Relaxed structures: HfCuGeSi

One point defect at a time was put into HfCuGeSi: Ge vacancy; Hf interstitial. The perfect cell has 32 atoms. Its lattice was held, and the atoms relaxed.

HfCuGeSi (P4/nmm), relaxed in PBEsol (VASP):
{"group": "P4/nmm", "origin": 2, "cell": {"a": 3.716, "c": 8.876}, "sites": [["Cu", "2a", 0.25, 0.75, 0], ["Ge", "2b", 0.25, 0.75, 0.5], ["Hf", "2c", 0.25, 0.25, 0.259], ["Si", "2c", 0.25, 0.25, 0.8297]]}

A neutral Ge vacancy in HfCuGeSi (P4/nmm), 32-atom cell, relaxed in r2SCAN (VASP):
{"group": "I-4m2", "cell": {"a": 7.45, "c": 17.96}, "sites": [["Cu", "2c", 0, 0.5, 0.25], ["Cu", "2d", 0, 0.5, 0.75], ["Cu", "4e", 0, 0, 0.25], ["Cu", "8h", 0.2486, 0.2514, 0.75], ["Ge", "2b", 0, 0, 0.5], ["Ge", "4f", 0, 0.5, 0.5002], ["Ge", "8g", 0.2402, 0.2402, 0], ["Hf", "8i", 0, 0.2522, 0.6203], ["Hf", "8i", 0, 0.2576, 0.1221], ["Si", "8i", 0, 0.2469, 0.8359], ["Si", "8i", 0, 0.2475, 0.334]]}

A neutral Ge vacancy in HfCuGeSi (P4/nmm), 32-atom cell, relaxed in PBEsol (VASP):
{"group": "I-4m2", "cell": {"a": 7.433, "c": 17.752}, "sites": [["Cu", "2c", 0, 0.5, 0.25], ["Cu", "2d", 0, 0.5, 0.75], ["Cu", "4e", 0, 0, 0.2502], ["Cu", "8h", 0.2487, 0.2513, 0.75], ["Ge", "2b", 0, 0, 0.5], ["Ge", "4f", 0, 0.5, 0.5001], ["Ge", "8g", 0.2386, 0.2386, 0], ["Hf", "8i", 0, 0.2522, 0.6206], ["Hf", "8i", 0, 0.2563, 0.1224], ["Si", "8i", 0, 0.2471, 0.8373], ["Si", "8i", 0, 0.2476, 0.3358]]}

A neutral Hf interstitial in HfCuGeSi (P4/nmm), 32-atom cell, relaxed in r2SCAN (VASP):
{"group": "I4mm", "cell": {"a": 7.45, "c": 17.96}, "sites": [["Cu", "8d", 0, 0.2461, 0.7496], ["Cu", "8d", 0, 0.2683, 0.2457], ["Ge", "8d", 0, 0.2423, 0.0026], ["Ge", "8d", 0, 0.282, 0.5102], ["Hf", "2a", 0, 0, 0.1253], ["Hf", "2a", 0, 0, 0.4384], ["Hf", "2a", 0, 0, 0.6194], ["Hf", "4b", 0, 0.5, 0.1244], ["Hf", "8c", 0.2421, 0.2421, 0.8799], ["Si", "2a", 0, 0, 0.303], ["Si", "2a", 0, 0, 0.8354], ["Si", "4b", 0, 0.5, 0.3348], ["Si", "8c", 0.2472, 0.2472, 0.6646]]}

A neutral Hf interstitial in HfCuGeSi (P4/nmm), 32-atom cell, relaxed in PBEsol (VASP):
{"group": "I4mm", "cell": {"a": 7.433, "c": 17.752}, "sites": [["Cu", "8d", 0, 0.2454, 0.75], ["Cu", "8d", 0, 0.272, 0.2459], ["Ge", "8d", 0, 0.2423, 0.0029], ["Ge", "8d", 0, 0.2807, 0.5101], ["Hf", "2a", 0, 0, 0.126], ["Hf", "2a", 0, 0, 0.4363], ["Hf", "2a", 0, 0, 0.6193], ["Hf", "4b", 0, 0.5, 0.1244], ["Hf", "8c", 0.2428, 0.2428, 0.8799], ["Si", "2a", 0, 0, 0.2997], ["Si", "2a", 0, 0, 0.8376], ["Si", "4b", 0, 0.5, 0.3372], ["Si", "8c", 0.247, 0.247, 0.6633]]}
